Monoclinic LaYO4 from first principles

This crystal was modelled from LuYO4 (Cm) by replacing Lu by La.

Our DFT code relaxed the cell in r2SCAN, with our DFT code's soft PAW datasets, plane waves to 500 eV, Gaussian smearing of 0.02 eV. That geometry also served for the hybrid HSE06 (our DFT code). A copy was also relaxed with PBEsol (our DFT code).

Computing times, on virtual CPUs of a shared AMD EPYC server
Method | k-points | One run
r2SCAN (our DFT code) | 8×8×5 | 62 s on 1 CPU
r2SCAN (VASP) | 8×8×5 | not given
PBEsol (our DFT code) | 8×8×5 | 30 s on 1 CPU
revTPSS (VASP) | 8×8×5 | not given
OFR2 (VASP) | 8×8×5 | not given
HSE06 (our DFT code) | 5×5×3 | 40 s on 1 CPU
r2SCAN0 (our DFT code) | 5×5×3 | 58 s on 1 CPU
HSE06+BSE (VASP) | 8×8×4 | not given
One run is the wall time to compute the 6-atom cell from scratch, at fixed geometry with those k-points, plus any analysis of its bands, orbitals and charges, which differs between methods. The time of a method with +BSE in its name includes its semilocal bands and screening, but not the run whose gap it borrows.

For the thermal conductivity, force constants were fitted to randomly displaced supercells, with k-meshes of their own, for the phonons' Boltzmann equation with three-phonon, four-phonon and isotope scattering. The crystal is perfect, ordered and at its 0 K volume, and conduction and scattering by electrons are left out. With r2SCAN or PBEsol, half of about 90 measured crystals came within a fifth and nine in ten within a factor of 2, not counting the softest and most anharmonic, for which no value is given. A random alloy can conduct several times less than an ordered one, and tens of times less if its masses differ widely. A learned potential lacks long-range dipole forces, and is typically 10 to 25% from DFT.

The crystal is monoclinic, Cm (No. 8), with a = 6.660 Å, b = 3.981 Å, c = 6.462 Å, β = 98.0°. Its sites are O 2a (0.969, 0, 0.616), 2a (0.666, 0, 0.897), 2a (0.397, 0, 0.216), 2a (0.238, 0, 0.357); Y 2a (0.623, 0, 0.542); La 2a (0.021, 0, 0.003).

Band gap (eV): r2SCAN gives 4.11, HSE06 gives 5.56, PBEsol gives 3.53
Formation energy (eV/atom): r2SCAN gives −3.165, PBEsol gives −2.991
Volume per atom (Å³): r2SCAN gives 14.14, PBEsol gives 13.81
Mean lattice thermal conductivity at 300 K (W/(m K)): r2SCAN gives 8.3, PBEsol gives 8.1
Mean static permittivity: PBEsol gives 14.7

In r2SCAN the gap is indirect; the valence edge is mainly O p.

At 0 K, r2SCAN finds no imaginary vibration at the zone centre.